Computed properties of PbZn4Te5 (R-3m)

This crystal was built from SnZn4Te5 (R-3m; itself made from Pb4SnSe5 by substitution) by replacing Sn by Pb.

r2SCAN: meta-GGA DFT (VASP), gave the structure
HSE06: hybrid DFT (VASP), at the r2SCAN geometry
PBEsol: plane-wave DFT (VASP), relaxed for itself
PET-OMAD-S: machine-learned potential, relaxed for itself

Computing times, on virtual CPUs of a shared Intel Xeon server
Method | k-points | One run
r2SCAN (VASP) | 9×9×9 | 2.9 min on 16 CPUs
PBEsol (VASP) | 9×9×9 | 3.3 min on 4 CPUs
TASK (VASP) | 9×9×9 | 3.6 min on 12 CPUs
HSE06 (VASP) | 8×8×8 | 2.6 h on 16 CPUs
PET-OMAD-S | n/a | under 1 s on 1 CPU
One run is the wall time to compute the 10-atom cell from scratch, at fixed geometry with those k-points, plus any analysis of its bands, orbitals and charges, which differs between methods. HSE06 (VASP) takes its exact exchange from every second k-point along each axis.

A machine-learned potential finds that this structure, once disturbed, distorts and gains at least 122 meV per atom. HSE06 tends to make a metal's bands too wide and its moments too large, so a GGA is often nearer to measurement. The density of states is a broadened average over interpolated bands, and can be 20% or more from the value at the Fermi level itself.

Property | Method and value
Formation energy (eV/atom) | r2SCAN gives −0.267, PBEsol gives −0.188, PET-OMAD-S gives −0.196
Volume per atom (Å³) | r2SCAN gives 25.45, PBEsol gives 24.50, PET-OMAD-S gives 24.54
Density of states at E_F (states/eV per atom) | r2SCAN gives 0.24, HSE06 gives 0.17, PBEsol gives 0.31

It has no band gap in r2SCAN, and the states at the Fermi level are mainly Te p. It has none in HSE06 either. With 12×12×12 k-points in place of 9×9×9, r2SCAN gives a density of states at E_F of 0.28 states/eV per atom.

At 0 K, PET-OMAD-S finds it unstable, with imaginary vibration at the zone centre (down to 30i cm⁻¹).

The crystal is trigonal (R-3m). Its primitive cell in extended XYZ format, in Å:
10
Lattice="4.1412 0 0 -2.0706 -3.5864 0 0 2.3909 -17.1388" pbc="T T T"
Zn 0 -2.391 -3.717
Zn 2.071 -1.195 -6.974
Zn 0 0 -10.165
Zn 2.071 1.195 -13.422
Pb 0 0 0
Te 0 0 -15.039
Te 2.071 1.195 -8.569
Te 2.071 -1.195 -11.857
Te 2.071 -1.195 -2.1
Te 0 0 -5.281